Relaxed structures: Ga7P4As3

In Ga7P4As3, every As atom was replaced by N or Sb. Each began in the structure of Ga7P4As3, and the atoms and the lattice relaxed within its symmetry.

Ga7P4As3 (R3m), relaxed in r2SCAN:
{"group": "R3m", "cell": {"a": 3.919, "c": 67.211}, "sites": [["As", "3a", 0, 0, 0.1789], ["As", "3a", 0, 0, 0.321], ["As", "3a", 0, 0, 0.75], ["Ga", "3a", 0, 0, 0.0004], ["Ga", "3a", 0, 0, 0.1424], ["Ga", "3a", 0, 0, 0.2846], ["Ga", "3a", 0, 0, 0.4294], ["Ga", "3a", 0, 0, 0.5714], ["Ga", "3a", 0, 0, 0.7135], ["Ga", "3a", 0, 0, 0.8583], ["P", "3a", 0, 0, 0.0355], ["P", "3a", 0, 0, 0.4645], ["P", "3a", 0, 0, 0.6066], ["P", "3a", 0, 0, 0.8934]]}

Ga7P4As3 (R3m), relaxed in PBEsol:
{"group": "R3m", "cell": {"a": 3.912, "c": 67.076}, "sites": [["As", "3a", 0, 0, 0.2501], ["As", "3a", 0, 0, 0.679], ["As", "3a", 0, 0, 0.8211], ["Ga", "3a", 0, 0, 0.1416], ["Ga", "3a", 0, 0, 0.2865], ["Ga", "3a", 0, 0, 0.4286], ["Ga", "3a", 0, 0, 0.5706], ["Ga", "3a", 0, 0, 0.7155], ["Ga", "3a", 0, 0, 0.8576], ["Ga", "3a", 0, 0, 0.9996], ["P", "3a", 0, 0, 0.1065], ["P", "3a", 0, 0, 0.3934], ["P", "3a", 0, 0, 0.5355], ["P", "3a", 0, 0, 0.9644]]}

Ga7P4N3 (R3m), relaxed in PBEsol:
{"group": "R3m", "cell": {"a": 3.567, "c": 61.799}, "sites": [["Ga", "3a", 0, 0, 0.0015], ["Ga", "3a", 0, 0, 0.1481], ["Ga", "3a", 0, 0, 0.2818], ["Ga", "3a", 0, 0, 0.4283], ["Ga", "3a", 0, 0, 0.5748], ["Ga", "3a", 0, 0, 0.7086], ["Ga", "3a", 0, 0, 0.855], ["N", "3a", 0, 0, 0.2502], ["N", "3a", 0, 0, 0.6771], ["N", "3a", 0, 0, 0.8233], ["P", "3a", 0, 0, 0.11], ["P", "3a", 0, 0, 0.3907], ["P", "3a", 0, 0, 0.5369], ["P", "3a", 0, 0, 0.9637]]}

Ga7P4Sb3 (R3m), relaxed in r2SCAN:
{"group": "R3m", "cell": {"a": 4.062, "c": 69.907}, "sites": [["Ga", "3a", 0, 0, 0.1391], ["Ga", "3a", 0, 0, 0.2881], ["Ga", "3a", 0, 0, 0.4286], ["Ga", "3a", 0, 0, 0.5689], ["Ga", "3a", 0, 0, 0.7177], ["Ga", "3a", 0, 0, 0.8583], ["Ga", "3a", 0, 0, 0.9986], ["P", "3a", 0, 0, 0.1055], ["P", "3a", 0, 0, 0.3946], ["P", "3a", 0, 0, 0.5352], ["P", "3a", 0, 0, 0.965], ["Sb", "3a", 0, 0, 0.2502], ["Sb", "3a", 0, 0, 0.6799], ["Sb", "3a", 0, 0, 0.8204]]}

Ga7P4Sb3 (R3m), relaxed in PBEsol:
{"group": "R3m", "cell": {"a": 4.051, "c": 69.682}, "sites": [["Ga", "3a", 0, 0, 0.0014], ["Ga", "3a", 0, 0, 0.1417], ["Ga", "3a", 0, 0, 0.282], ["Ga", "3a", 0, 0, 0.4313], ["Ga", "3a", 0, 0, 0.5715], ["Ga", "3a", 0, 0, 0.7118], ["Ga", "3a", 0, 0, 0.8611], ["P", "3a", 0, 0, 0.0351], ["P", "3a", 0, 0, 0.4649], ["P", "3a", 0, 0, 0.6054], ["P", "3a", 0, 0, 0.8947], ["Sb", "3a", 0, 0, 0.1796], ["Sb", "3a", 0, 0, 0.3199], ["Sb", "3a", 0, 0, 0.7497]]}

Ga7P4Sb3 (R3m), held on the lattice of Ga7P4As3, relaxed in r2SCAN:
{"group": "R3m", "cell": {"a": 3.919, "c": 67.211}, "sites": [["Ga", "3a", 0, 0, 0.1389], ["Ga", "3a", 0, 0, 0.2882], ["Ga", "3a", 0, 0, 0.4287], ["Ga", "3a", 0, 0, 0.5687], ["Ga", "3a", 0, 0, 0.718], ["Ga", "3a", 0, 0, 0.8584], ["Ga", "3a", 0, 0, 0.9985], ["P", "3a", 0, 0, 0.1051], ["P", "3a", 0, 0, 0.3945], ["P", "3a", 0, 0, 0.5349], ["P", "3a", 0, 0, 0.9647], ["Sb", "3a", 0, 0, 0.2504], ["Sb", "3a", 0, 0, 0.6802], ["Sb", "3a", 0, 0, 0.8206]]}

Ga7P4Sb3 (R3m), held on the lattice of Ga7P4As3, relaxed in PBEsol:
{"group": "R3m", "cell": {"a": 3.912, "c": 67.075}, "sites": [["Ga", "3a", 0, 0, 0.1387], ["Ga", "3a", 0, 0, 0.2885], ["Ga", "3a", 0, 0, 0.4286], ["Ga", "3a", 0, 0, 0.5686], ["Ga", "3a", 0, 0, 0.7183], ["Ga", "3a", 0, 0, 0.8585], ["Ga", "3a", 0, 0, 0.9985], ["P", "3a", 0, 0, 0.1049], ["P", "3a", 0, 0, 0.3944], ["P", "3a", 0, 0, 0.5348], ["P", "3a", 0, 0, 0.9647], ["Sb", "3a", 0, 0, 0.2506], ["Sb", "3a", 0, 0, 0.6804], ["Sb", "3a", 0, 0, 0.8207]]}
